Relaxed structures: BaSnO3

In BaSnO3, a fraction x of the Sn atoms was replaced by Zr. Every composition used one cell of 10 atoms with 2 of these sites, and the atoms and the lattice relaxed.

BaSnO3 (Pm-3m), relaxed in vdW-DF3-opt1 (Quantum ESPRESSO):
{"group": "Pm-3m", "cell": {"a": 4.123}, "sites": [["Ba", "1a", 0, 0, 0], ["O", "3c", 0, 0.5, 0.5], ["Sn", "1b", 0.5, 0.5, 0.5]]}

BaSnO3 (Pm-3m), relaxed in HSE12 (VASP):
{"group": "Pm-3m", "cell": {"a": 4.112}, "sites": [["Ba", "1a", 0, 0, 0], ["O", "3c", 0, 0.5, 0.5], ["Sn", "1b", 0.5, 0.5, 0.5]]}

Ba2ZrSnO6 (Fm-3m), relaxed in LDA (Quantum ESPRESSO):
{"group": "Fm-3m", "cell": {"a": 8.24}, "sites": [["Ba", "8c", 0.25, 0.25, 0.25], ["O", "24e", 0, 0, 0.2508], ["Sn", "4b", 0, 0, 0.5], ["Zr", "4a", 0, 0, 0]]}

Ba2ZrSnO6 (Fm-3m), relaxed in vdW-DF3-opt1 (Quantum ESPRESSO):
{"group": "Fm-3m", "cell": {"a": 8.31}, "sites": [["Ba", "8c", 0.25, 0.25, 0.25], ["O", "24e", 0, 0, 0.2512], ["Sn", "4b", 0, 0, 0.5], ["Zr", "4a", 0, 0, 0]]}

Ba2ZrSnO6 (Fm-3m), relaxed in HSE12 (VASP):
{"group": "Fm-3m", "cell": {"a": 8.291}, "sites": [["Ba", "8c", 0.25, 0.25, 0.25], ["O", "24e", 0, 0, 0.2514], ["Sn", "4b", 0, 0, 0.5], ["Zr", "4a", 0, 0, 0]]}

BaZrO3 (Pm-3m), relaxed in HSE12 (VASP):
{"group": "Pm-3m", "cell": {"a": 4.185}, "sites": [["Ba", "1a", 0, 0, 0], ["O", "3c", 0, 0.5, 0.5], ["Zr", "1b", 0.5, 0.5, 0.5]]}
